Relaxed structures: Zn2CdTe3

The amount of In in Zn2CdTe3 was varied, by putting it in place of one Zn atom in cells of 36 and 12 atoms. In each cell the atoms and the lattice relaxed.

In substituting for Zn in Zn2CdTe3 (Cmc21), 8.33% In, relaxed in r2SCAN:
36
Lattice="-6.685 3.8589 7.2799 -0.0149 -7.7317 7.2735 6.6878 3.8777 7.2724" pbc="T T T"
In -2.184 1.3 3.62
Zn 0.059 -2.658 3.655
Cd 2.236 1.263 3.674
Te 0.113 -2.632 6.312
Te 2.085 1.218 6.505
Te -2.241 1.424 6.521
Zn -0.014 -5.115 7.219
Cd 4.476 2.583 7.215
Cd -2.203 -1.319 7.311
Zn 2.225 -1.327 7.288
Zn -4.507 2.554 7.334
Zn -0.011 2.627 7.328
Te 0.06 -4.952 9.885
Te 2.247 -1.42 9.96
Te -4.479 2.445 9.994
Te -0.126 2.665 9.99
Te 4.546 2.421 10.065
Te -2.11 -1.211 10.153
Cd -4.482 -2.569 10.942
Zn 0.057 -2.525 10.941
Cd 2.128 1.228 10.943
Zn -2.24 1.338 10.931
Zn 4.458 -2.527 10.955
Zn -0.007 5.137 10.952
Te 0.089 -2.643 13.598
Te 4.447 -2.427 13.628
Te -2.24 1.427 13.605
Te 0.122 5.08 13.609
Te -4.566 -2.655 13.776
Te 2.096 1.24 13.775
Zn 2.19 -1.306 14.506
Cd -2.206 -1.255 14.578
Zn -0.054 2.598 14.573
Te 2.069 -1.337 17.175
Te -0.113 2.62 17.246
Te -2.132 -1.208 17.428

In substituting for Zn in Zn2CdTe3 (Cmc21), 8.33% In, relaxed in PBEsol:
36
Lattice="-6.6295 3.8293 7.2079 -0.0065 -7.6634 7.2044 6.6312 3.8379 7.2049" pbc="T T T"
Zn 0.073 -2.632 3.624
Cd 2.213 1.245 3.639
In -2.192 1.291 3.584
Te 0.114 -2.607 6.259
Te 2.076 1.206 6.443
Te -2.218 1.41 6.464
Cd 4.441 2.556 7.145
Zn -0.01 -5.075 7.151
Cd -2.181 -1.305 7.236
Zn 2.212 -1.318 7.223
Zn -4.467 2.537 7.256
Zn -0.003 2.604 7.255
Te 0.062 -4.924 9.796
Te 2.231 -1.408 9.871
Te -4.429 2.427 9.896
Te -0.112 2.636 9.895
Te -2.091 -1.203 10.05
Te 4.523 2.395 9.966
Cd -4.441 -2.534 10.838
Zn 0.054 -2.509 10.837
Cd 2.124 1.221 10.836
Zn -2.212 1.324 10.823
Zn -0.011 5.089 10.846
Zn 4.424 -2.512 10.853
Te 0.088 -2.617 13.471
Te 4.413 -2.415 13.502
Te -2.217 1.411 13.475
Te 0.119 5.036 13.48
Te -4.517 -2.623 13.643
Te 2.086 1.234 13.64
Zn 2.178 -1.293 14.361
Cd -2.183 -1.241 14.441
Zn -0.05 2.574 14.434
Te 2.042 -1.307 17.007
Te -0.109 2.596 17.084
Te -2.113 -1.201 17.26

In substituting for Zn in Zn2CdTe3 (Cmc21), 25% In, relaxed in r2SCAN:
12
Lattice="0.0014 -0.0001 -7.4051 -6.7719 3.9067 0.0013 0.0001 7.8136 0.0001" pbc="T T T"
Zn -6.744 6.576 -7.396
Zn -4.582 10.418 -7.397
Te -6.647 6.69 -4.741
Te -4.739 10.411 -4.742
Te -2.15 6.32 -4.562
In -2.255 1.344 -3.699
Zn -6.734 9.083 -3.665
Cd -4.548 5.176 -3.634
Te -6.653 9.053 -1.003
Te -4.634 5.15 -0.811
Te -2.261 1.446 -0.683
Cd -2.219 6.468 0.001

In substituting for Zn in Zn2CdTe3 (Cmc21), 25% In, relaxed in PBEsol:
12
Lattice="0.0006 -0.0005 -7.3227 -6.7125 3.8732 0.0008 -0.0001 7.7464 0.0005" pbc="T T T"
Zn -6.688 6.517 -7.319
Zn -4.539 10.329 -7.319
Te -6.586 6.631 -4.684
Te -4.7 10.323 -4.686
Te -2.132 6.261 -4.514
In -2.237 1.328 -3.673
Cd -4.507 5.131 -3.59
Zn -6.676 9.004 -3.612
Te -6.6 8.979 -0.98
Te -4.589 5.109 -0.796
Te -2.241 1.431 -0.687
Cd -2.202 6.419 -0.004
